Crystal record: Ba3SrN4I2 (P1)

This crystal was modelled from Sr2N2I (C2/c) by replacing 75% of the Sr by Ba in an ordered pattern.

Method
We optimised the atoms and lattice with plane-wave r2SCAN. For comparison we relaxed it with the hybrid HSE06 and PBEsol.

Computing times, on virtual CPUs of a shared AMD EPYC server
Method | k-points | One run
r2SCAN | 8×5×8 | 3.5 min on 2 CPUs
PBEsol | 8×5×8 | 4.4 min on 1 CPU
HSE06 | 8×5×8 | 1.8 min on 12 CPUs
One run is the wall time to compute the 10-atom cell from scratch, at fixed geometry with those k-points, plus any analysis of its bands, orbitals and charges, which differs between methods.

The formation energy's elemental references include the I2 molecule. HSE06 tends to make a metal's bands too wide and its moments too large, so a GGA is often nearer to measurement. The density of states is a broadened average over interpolated bands, and can be 20% or more from the value at the Fermi level itself. The k-mesh alone can make changes of about 3% in the density of states, so its trend here is hardly resolved. A review of the runs doubts the band gap and density of states from HSE06, as a missing or small moment may come from starting with too little spin, or none.

Structure
Triclinic, P1 (No. 1), with a = 4.397 Å, b = 7.300 Å, c = 8.607 Å, α = 100.2°, β = 104.8°, γ = 90.3°
N (0.132, 0.468, 0.539), (0.872, 0.517, 0.452), (0.583, 0.032, 0.450), (0.404, 0.980, 0.534)
Ba (0.050, 0.842, 0.682), (0.367, 0.656, 0.309), (0.640, 0.343, 0.691)
Sr (0.949, 0.161, 0.325)
I (0.720, 0.759, 0.002), (0.282, 0.242, 0.015)

Properties
Property | Method and value
Formation energy (eV/atom) | r2SCAN gives −1.212, HSE06 gives −1.014, PBEsol gives −1.154
Volume per atom (Å³) | r2SCAN gives 26.26, HSE06 gives 26.22, PBEsol gives 25.02
Bulk modulus (GPa) | PBEsol gives 39
Density of states within 0.4 eV of E_F (states/eV per atom) | r2SCAN gives 0.41, HSE06 gives 0.18, PBEsol gives 0.40
Shear modulus (GPa) | PBEsol gives 20
Debye temperature from elasticity (K) | PBEsol gives 220

It has no band gap in r2SCAN, and the states at the Fermi level are mainly N p. It has none in HSE06 either.

Stability
At 0 K, r2SCAN finds no imaginary vibration at the zone centre. Its r2SCAN energy of mixing from Sr2N2I and Ba2N2I in the C2/c structure is +7 meV/atom.